Computed properties of CuBiO2 (P4mm)

CuBiO2 was modelled from AgBiO2 (P4mm; itself made from SnO by substitution) by replacing Ag by Cu.

Method
The DFT code relaxed the cell in PBE+D3(BJ), with the DFT code's soft PAW datasets, plane waves to 420 eV, Gaussian smearing of 0.1 eV.

Computing times, on virtual CPUs of a shared Intel Xeon (Granite Rapids) server
Method | k-points | One run
PBE+D3(BJ) | 8×8×9 | 30 s on 1 CPU
r2SCAN | 8×8×9 | 24 s on 1 CPU
HSEsol | 5×5×5 | 90 s on 1 CPU
One run is the wall time to compute the 4-atom cell from scratch, at fixed geometry with those k-points, plus any analysis of its bands, orbitals and charges, which differs between methods.

A machine-learned potential finds that this structure, once disturbed, distorts and gains at least 53 meV per atom. The density of states is a broadened average over interpolated bands, and can be 20% or more from the value at the Fermi level itself. The Fermi velocity is from interpolated bands, which at times puts it 10 to 20% too low.

Structure
data_CuBiO2
_symmetry_space_group_name_H-M 'P4mm'
_symmetry_Int_Tables_number 99
_cell_length_a 4.061
_cell_length_b 4.061
_cell_length_c 3.439
_cell_angle_alpha 90
_cell_angle_beta 90
_cell_angle_gamma 90
loop_
_atom_site_label
_atom_site_fract_x
_atom_site_fract_y
_atom_site_fract_z
O1 0 0.5 0.06
Cu1 0 0 0.1482
Bi1 0.5 0.5 0.7317

Properties
Property | PBE+D3(BJ)
Formation energy (eV/atom) | −0.703
Volume per atom (Å³) | 14.18
Bulk modulus (GPa) | 69
Density of states at E_F (states/eV per atom) | 0.18
Shear modulus (GPa) | 21
Debye temperature from elasticity (K) | 212
Mean Fermi velocity (10⁵ m/s) | 5.3

It has no band gap in PBE+D3(BJ), and the states at the Fermi level are mainly Cu d, Bi p and O p.